Relaxed structures: Cu2GeS3

A uniaxial stress strained Cu2GeS3 along [001]. Positive strain is tensile. The atoms and the rest of the lattice relaxed, so that the only stress is the imposed one.

Cu2GeS3 (Imm2), relaxed in SOGGA (VASP):
{"group": "Imm2", "cell": {"a": 3.726, "b": 10.984, "c": 5.196}, "sites": [["Cu", "4d", 0, 0.3339, 0.9986], ["Ge", "2a", 0, 0, 0.0301], ["S", "2b", 0, 0.5, 0.2559], ["S", "4d", 0, 0.1698, 0.2593]]}

Cu2GeS3 (Imm2), -1.2% uniaxial strain along [001], relaxed in r2SCAN (our DFT code):
{"group": "Imm2", "cell": {"a": 3.772, "b": 11.141, "c": 5.213}, "sites": [["Cu", "4d", 0, 0.3331, 0.9994], ["Ge", "2a", 0, 0, 0.0299], ["S", "2b", 0, 0.5, 0.2587], ["S", "4d", 0, 0.1676, 0.2571]]}

Cu2GeS3 (Imm2), -1.2% uniaxial strain along [001], relaxed in PBEsol (our DFT code):
{"group": "Imm2", "cell": {"a": 3.767, "b": 11.072, "c": 5.151}, "sites": [["Cu", "4d", 0, 0.333, 0.0014], ["Ge", "2a", 0, 0, 0.9714], ["S", "2b", 0, 0.5, 0.7459], ["S", "4d", 0, 0.1696, 0.739]]}

Cu2GeS3 (Imm2), -1.2% uniaxial strain along [001], relaxed in SOGGA (VASP):
{"group": "Imm2", "cell": {"a": 3.749, "b": 11.024, "c": 5.134}, "sites": [["Cu", "4d", 0, 0.3335, 0.0018], ["Ge", "2a", 0, 0, 0.9705], ["S", "2b", 0, 0.5, 0.7445], ["S", "4d", 0, 0.1696, 0.7398]]}

Cu2GeS3 (Imm2), -1.2% uniaxial strain along [001], relaxed in r2SCAN+rVV10 (our DFT code):
{"group": "Imm2", "cell": {"a": 3.755, "b": 11.1, "c": 5.191}, "sites": [["Cu", "4d", 0, 0.3331, 0.9996], ["Ge", "2a", 0, 0, 0.0298], ["S", "2b", 0, 0.5, 0.2579], ["S", "4d", 0, 0.1679, 0.2575]]}

Cu2GeS3 (Imm2), -1.2% uniaxial strain along [001], relaxed in HSE06 (our DFT code):
{"group": "Imm2", "cell": {"a": 3.747, "b": 11.219, "c": 5.302}, "sites": [["Cu", "4d", 0, 0.3336, 0], ["Ge", "2a", 0, 0, 0.0329], ["S", "2b", 0, 0.5, 0.2666], ["S", "4d", 0, 0.1655, 0.2512]]}

Cu2GeS3 (Imm2), -1.2% uniaxial strain along [001], relaxed in LDA (CP2K):
{"group": "Imm2", "cell": {"a": 3.733, "b": 10.965, "c": 5.108}, "sites": [["Cu", "4d", 0, 0.3332, 0.9986], ["Ge", "2a", 0, 0, 0.0291], ["S", "2b", 0, 0.5, 0.2555], ["S", "4d", 0, 0.1691, 0.26]]}

Cu2GeS3 (Imm2), +1.2% uniaxial strain along [001], relaxed in r2SCAN (our DFT code):
{"group": "Imm2", "cell": {"a": 3.728, "b": 11.065, "c": 5.339}, "sites": [["Cu", "4d", 0, 0.3338, 0.0002], ["Ge", "2a", 0, 0, 0.0308], ["S", "2b", 0, 0.5, 0.2598], ["S", "4d", 0, 0.168, 0.2554]]}

Cu2GeS3 (Imm2), +1.2% uniaxial strain along [001], relaxed in PBEsol (our DFT code):
{"group": "Imm2", "cell": {"a": 3.724, "b": 10.994, "c": 5.276}, "sites": [["Cu", "4d", 0, 0.3336, 0.9993], ["Ge", "2a", 0, 0, 0.0295], ["S", "2b", 0, 0.5, 0.255], ["S", "4d", 0, 0.17, 0.2593]]}

Cu2GeS3 (Imm2), +1.2% uniaxial strain along [001], relaxed in SOGGA (VASP):
{"group": "Imm2", "cell": {"a": 3.704, "b": 10.946, "c": 5.258}, "sites": [["Cu", "4d", 0, 0.3341, 0.999], ["Ge", "2a", 0, 0, 0.0305], ["S", "2b", 0, 0.5, 0.2564], ["S", "4d", 0, 0.17, 0.2585]]}

Cu2GeS3 (Imm2), +1.2% uniaxial strain along [001], relaxed in r2SCAN+rVV10 (our DFT code):
{"group": "Imm2", "cell": {"a": 3.71, "b": 11.022, "c": 5.317}, "sites": [["Cu", "4d", 0, 0.3339, 0.0005], ["Ge", "2a", 0, 0, 0.0307], ["S", "2b", 0, 0.5, 0.259], ["S", "4d", 0, 0.1683, 0.2556]]}

Cu2GeS3 (Imm2), +1.2% uniaxial strain along [001], relaxed in HSE06 (our DFT code):
{"group": "Imm2", "cell": {"a": 3.71, "b": 11.133, "c": 5.431}, "sites": [["Cu", "4d", 0, 0.3344, 0.0003], ["Ge", "2a", 0, 0, 0.0333], ["S", "2b", 0, 0.5, 0.2688], ["S", "4d", 0, 0.1659, 0.2496]]}

Cu2GeS3 (Imm2), +1.2% uniaxial strain along [001], relaxed in LDA (CP2K):
{"group": "Imm2", "cell": {"a": 3.689, "b": 10.889, "c": 5.232}, "sites": [["Cu", "4d", 0, 0.3338, 0.9993], ["Ge", "2a", 0, 0, 0.0301], ["S", "2b", 0, 0.5, 0.2563], ["S", "4d", 0, 0.1695, 0.2584]]}

Cu2GeS3 (Imm2), +2.4% uniaxial strain along [001], relaxed in r2SCAN (our DFT code):
{"group": "Imm2", "cell": {"a": 3.707, "b": 11.026, "c": 5.403}, "sites": [["Cu", "4d", 0, 0.3341, 0.9994], ["Ge", "2a", 0, 0, 0.9689], ["S", "2b", 0, 0.5, 0.7395], ["S", "4d", 0, 0.1682, 0.7455]]}

Cu2GeS3 (Imm2), +2.4% uniaxial strain along [001], relaxed in PBEsol (our DFT code):
{"group": "Imm2", "cell": {"a": 3.702, "b": 10.955, "c": 5.339}, "sites": [["Cu", "4d", 0, 0.3339, 0.0003], ["Ge", "2a", 0, 0, 0.9701], ["S", "2b", 0, 0.5, 0.7444], ["S", "4d", 0, 0.1702, 0.7415]]}

Cu2GeS3 (Imm2), +2.4% uniaxial strain along [001], relaxed in SOGGA (VASP):
{"group": "Imm2", "cell": {"a": 3.682, "b": 10.906, "c": 5.321}, "sites": [["Cu", "4d", 0, 0.3345, 0.9993], ["Ge", "2a", 0, 0, 0.0309], ["S", "2b", 0, 0.5, 0.257], ["S", "4d", 0, 0.1702, 0.2576]]}

Cu2GeS3 (Imm2), +2.4% uniaxial strain along [001], relaxed in r2SCAN+rVV10 (our DFT code):
{"group": "Imm2", "cell": {"a": 3.689, "b": 10.983, "c": 5.38}, "sites": [["Cu", "4d", 0, 0.3343, 0.0008], ["Ge", "2a", 0, 0, 0.031], ["S", "2b", 0, 0.5, 0.2597], ["S", "4d", 0, 0.1685, 0.2547]]}

Cu2GeS3 (Imm2), +2.4% uniaxial strain along [001], relaxed in HSE06 (our DFT code):
{"group": "Imm2", "cell": {"a": 3.692, "b": 11.09, "c": 5.495}, "sites": [["Cu", "4d", 0, 0.3347, 0.0003], ["Ge", "2a", 0, 0, 0.0335], ["S", "2b", 0, 0.5, 0.2701], ["S", "4d", 0, 0.1662, 0.2488]]}

Cu2GeS3 (Imm2), +2.4% uniaxial strain along [001], relaxed in LDA (CP2K):
{"group": "Imm2", "cell": {"a": 3.668, "b": 10.851, "c": 5.294}, "sites": [["Cu", "4d", 0, 0.3341, 0.9996], ["Ge", "2a", 0, 0, 0.0306], ["S", "2b", 0, 0.5, 0.2569], ["S", "4d", 0, 0.1697, 0.2576]]}

Cu2GeS3 (Imm2), +2.4% uniaxial strain along [001], other dimensions held, relaxed in r2SCAN (our DFT code):
{"group": "Imm2", "cell": {"a": 3.75, "b": 11.103, "c": 5.403}, "sites": [["Cu", "4d", 0, 0.3336, 0.0003], ["Ge", "2a", 0, 0, 0.969], ["S", "2b", 0, 0.5, 0.7388], ["S", "4d", 0, 0.1678, 0.7449]]}

Cu2GeS3 (Imm2), +2.4% uniaxial strain along [001], other dimensions held, relaxed in PBEsol (our DFT code):
{"group": "Imm2", "cell": {"a": 3.745, "b": 11.033, "c": 5.339}, "sites": [["Cu", "4d", 0, 0.3335, 0.999], ["Ge", "2a", 0, 0, 0.0295], ["S", "2b", 0, 0.5, 0.2558], ["S", "4d", 0, 0.1698, 0.2592]]}

Cu2GeS3 (Imm2), +2.4% uniaxial strain along [001], other dimensions held, relaxed in SOGGA (VASP):
{"group": "Imm2", "cell": {"a": 3.726, "b": 10.984, "c": 5.321}, "sites": [["Cu", "4d", 0, 0.334, 0.9987], ["Ge", "2a", 0, 0, 0.0305], ["S", "2b", 0, 0.5, 0.2572], ["S", "4d", 0, 0.1698, 0.2584]]}

Cu2GeS3 (Imm2), +2.4% uniaxial strain along [001], other dimensions held, relaxed in r2SCAN+rVV10 (our DFT code):
{"group": "Imm2", "cell": {"a": 3.732, "b": 11.062, "c": 5.38}, "sites": [["Cu", "4d", 0, 0.3338, 0], ["Ge", "2a", 0, 0, 0.0308], ["S", "2b", 0, 0.5, 0.2602], ["S", "4d", 0, 0.1681, 0.2554]]}

Cu2GeS3 (Imm2), +2.4% uniaxial strain along [001], other dimensions held, relaxed in HSE06 (our DFT code):
{"group": "Imm2", "cell": {"a": 3.729, "b": 11.176, "c": 5.495}, "sites": [["Cu", "4d", 0, 0.3341, 0.0006], ["Ge", "2a", 0, 0, 0.9662], ["S", "2b", 0, 0.5, 0.729], ["S", "4d", 0, 0.1656, 0.751]]}

Cu2GeS3 (Imm2), +2.4% uniaxial strain along [001], other dimensions held, relaxed in LDA (CP2K):
{"group": "Imm2", "cell": {"a": 3.711, "b": 10.926, "c": 5.294}, "sites": [["Cu", "4d", 0, 0.3337, 0.9989], ["Ge", "2a", 0, 0, 0.0302], ["S", "2b", 0, 0.5, 0.257], ["S", "4d", 0, 0.1694, 0.2583]]}
